Orthorhombic MoTa2NbO8 from first principles

MoTa2NbO8 was modelled from HfTa2NbO8 (Cmm2; itself made from NbO2 by substitution) by replacing Hf by Mo.

Method
We optimised the atoms and lattice with plane-wave LDA in Quantum ESPRESSO, keeping the symmetry. We then ran PBEsol+U (VASP; U = 4.2 eV on Ti d, U = 3.5 eV on Mo d) and LAK (VASP) on the result. For comparison we relaxed it with the machine-learned potential PET-OMat-S.

Computing times, on virtual CPUs of a shared server
Method | k-points | One run
LDA (Quantum ESPRESSO) | 6×6×5 | 2.5 min on 16 CPUs
PBEsol+U (VASP) | 6×6×5 | not given
LAK (VASP) | 6×6×5 | not given
PET-OMat-S | n/a | under 1 s on 1 CPU
One run is the wall time to compute the 12-atom cell from scratch, at fixed geometry with those k-points, plus any analysis of its bands, orbitals and charges, which differs between methods.

The density of states is a broadened average over interpolated bands, and can be 20% or more from the value at the Fermi level itself. LDA often misses the gap of magnetic compounds like this one. The spins were started parallel, and another order may lie lower.

Structure
Orthorhombic, Cmm2 (No. 35), with a = 6.868 Å, b = 6.886 Å, c = 5.673 Å
O 4d (0.288, 0, 0.005), 4e (0, 0.212, 0.253), 4d (0.288, 0, 0.495), 4e (0, 0.210, 0.747)
Nb 2b (0, 1/2, 0.753)
Mo 2a (0, 0, 0.998)
Ta 2b (0, 1/2, 0.246), 2a (0, 0, 0.501)

Stability
At 0 K, PET-OMat-S finds it unstable, with imaginary vibration in a supercell of 48 atoms (down to 47i cm⁻¹).

Properties
Property | Method and value
Formation energy (eV/atom) | LDA gives −2.818
Spin moment per atom (μB) | LDA gives 0.08, PBEsol+U gives 0.21, LAK gives 0.22
Volume per atom (Å³) | LDA gives 11.18, PET-OMat-S gives 12.36
Bulk modulus (GPa) | PET-OMat-S gives 199
Density of states within 0.4 eV of E_F (states/eV per atom) | LDA gives 0.46, PBEsol+U gives 0.23, LAK gives 0.19

It has no band gap in LDA.